Crystal record: W6InSn (Pm-3)

This crystal was derived from Nb3Sn (Pm-3n) by making a 1 + 1 superlattice of Sn and In (001) planes, then replacing Nb by W.

How was it computed?
The geometry is from r2SCAN (VASP, 500 eV cutoff) under symmetry constraints. Single-point runs followed with the hybrid HSE06 (VASP). Values from PBEsol (VASP) and the machine-learned potential SevenNet-l3i5 follow a separate relaxation.

Computing times, on virtual CPUs of a shared Intel Xeon server
Method | k-points | One run
r2SCAN (VASP) | 8×8×8 | not given
r2SCAN (GPAW) | 8×8×8 | 2 min on 8 CPUs
PBEsol (VASP) | 8×8×8 | not given
r2SCAN+rVV10 (VASP) | 8×8×8 | not given
v2-sregTM (VASP) | 8×8×8 | not given
HSE06 (VASP) | 6×6×6 | not given
HSEsol (VASP) | 6×6×6 | not given
SevenNet-l3i5 | n/a | under 1 s on 1 CPU
One run is the wall time to compute the 8-atom cell from scratch, at fixed geometry with those k-points, plus any analysis of its bands, orbitals and charges, which differs between methods. HSE06 (VASP) takes its exact exchange from every second k-point along each axis. HSEsol (VASP) takes its exact exchange from every second k-point along each axis.

HSE06 tends to make a metal's bands too wide and its moments too large, so a GGA is often nearer to measurement. The density of states is a broadened average over interpolated bands, and can be 20% or more from the value at the Fermi level itself.

Where are the atoms?
data_W6InSn
_symmetry_space_group_name_H-M 'Pm-3'
_symmetry_Int_Tables_number 200
_cell_length_a 5.115
_cell_length_b 5.115
_cell_length_c 5.115
_cell_angle_alpha 90
_cell_angle_beta 90
_cell_angle_gamma 90
loop_
_atom_site_label
_atom_site_fract_x
_atom_site_fract_y
_atom_site_fract_z
W1 0 0.5 0.2501
In1 0 0 0
Sn1 0.5 0.5 0.5

What does the calculation predict?
Method | Formation energy (eV/atom) | Volume per atom (Å³) | Bulk modulus (GPa) | Density of states at E_F (states/eV per atom)
r2SCAN | 0.391 | 16.73 | n/a | 0.51
HSE06 | n/a | n/a | n/a | 0.42
PBEsol | 0.348 | 16.48 | n/a | 0.53
SevenNet-l3i5 | 0.365 | 17.04 | 206 | n/a

It has no band gap in r2SCAN, and the states at the Fermi level are mainly W d. It has none in HSE06 or HSEsol either.

What is known of its stability?
At 0 K, SevenNet-l3i5 finds no imaginary vibration in a supercell of 64 atoms. In r2SCAN it is unstable against its elements.